CsTlTcFCl5 (P42mc)

This crystal was modelled from K2TcFCl5 (I4mm) by replacing K by Cs, then replacing 50% of the Cs by Tl in an ordered pattern, then rearranging the Tl and Cs atoms into a pattern of space group P42mc.

How was it computed?
Our DFT code relaxed the cell in r2SCAN, with our DFT code's soft PAW datasets, plane waves to 500 eV, Gaussian smearing of 0.1 eV. That geometry also served for the hybrid HSE06 (our DFT code). A copy was also relaxed with PBEsol (our DFT code).

Computing times, on virtual CPUs of a shared AMD EPYC server
Method | k-points | One run
r2SCAN (our DFT code) | 5×4×3 | 3.2 min on 1 CPU
r2SCAN (VASP) | 5×4×3 | not given
PBEsol (our DFT code) | 5×4×3 | 2.7 min on 1 CPU
SCAN+rVV10 (VASP) | 5×4×3 | not given
r2SCAN+SOC (our DFT code) | 5×4×3 | 2.5 min on 4 CPUs
HSE06 (our DFT code) | 5×4×3 | 2.4 min on 8 CPUs
HISS (our DFT code) | 5×4×3 | 2.8 min on 8 CPUs
One run is the wall time to compute the 18-atom cell from scratch, at fixed geometry with those k-points, plus any analysis of its bands, orbitals and charges, which differs between methods.

HSE06 tends to make a metal's bands too wide and its moments too large, so a GGA is often nearer to measurement. The density of states is a broadened average over interpolated bands, and can be 20% or more from the value at the Fermi level itself. The k-mesh alone can make changes of about 3% in the density of states, so its trend here is hardly resolved. A review of the runs doubts the formation energy, density of states and band gap from HSE06 (our DFT code) and HISS (our DFT code), as the run may have ended in a false, metastable or unconverged electronic or spin state.

What does the calculation predict?
Method | Formation energy (eV/atom) | Volume per atom (Å³) | Density of states within 0.4 eV of E_F (states/eV per atom)
r2SCAN | −1.449 | 27.25 | 0.88
HSE06 | n/a | n/a | 0.34
PBEsol | −1.276 | 25.81 | 0.87

It has no band gap in r2SCAN, and the states at the Fermi level are mainly Tc d. It has none in HSE06 or HISS either. The machine-learned potential SevenNet-l3i5 disagrees on the volume per atom, giving 30.09 Å³. PBEsol+DMFT in the program w2dynamics has no result, as its self-consistent loop didn't settle.

What is known of its stability?
At 0 K, PBEsol finds a vibration that is very soft or unstable. In r2SCAN another ordering, of space group P4mm, lies 8 meV/atom lower.

Where are the atoms?
data_CsTlTcFCl5
_symmetry_space_group_name_H-M 'P42mc'
_symmetry_Int_Tables_number 105
_cell_length_a 7.166
_cell_length_b 7.166
_cell_length_c 9.552
_cell_angle_alpha 90
_cell_angle_beta 90
_cell_angle_gamma 90
loop_
_atom_site_label
_atom_site_fract_x
_atom_site_fract_y
_atom_site_fract_z
F1 0 0.5 0.4467
Cl1 0 0.5 0.0063
Cl2 0.2398 0.2729 0.2515
Tl1 0.5 0.5 0.4901
Cs1 0 0 0.0014
Tc1 0 0.5 0.2476